Relaxed structures: In4Sb3As

One point defect at a time was put into In4Sb3As: As-on-In antisite; Sb-on-As antisite. The perfect cell has 32 atoms. Its lattice was held, and the atoms relaxed.

A neutral As-on-In antisite in In4Sb3As (P-43m), 32-atom cell, spin-polarized, relaxed in PBEsol (VASP):
{"group": "R3m", "cell": {"a": 18.15, "c": 11.115}, "sites": [["As", "3a", 0, 0, 0.0086], ["As", "3a", 0, 0, 0.253], ["As", "9b", 0.0005, 0.5003, 0.2496], ["In", "9b", 0.0012, 0.5006, 0.0079], ["In", "9b", 0.0857, 0.1714, 0.6611], ["In", "9b", 0.1608, 0.0804, 0.3315], ["In", "18c", 0.0883, 0.4149, 0.6644], ["Sb", "9b", 0.0809, 0.1617, 0.9151], ["Sb", "9b", 0.1679, 0.0839, 0.5838], ["Sb", "18c", 0.0837, 0.4154, 0.9174]]}

A neutral Sb-on-As antisite in In4Sb3As (P-43m), 32-atom cell, relaxed in PBEsol (VASP):
{"group": "I-43m", "cell": {"a": 12.834}, "sites": [["As", "6b", 0, 0, 0.5], ["In", "8c", 0.1271, 0.1271, 0.1271], ["In", "24g", 0.1197, 0.1197, 0.6206], ["Sb", "2a", 0, 0, 0], ["Sb", "24g", 0.0004, 0.2519, 0.7481]]}
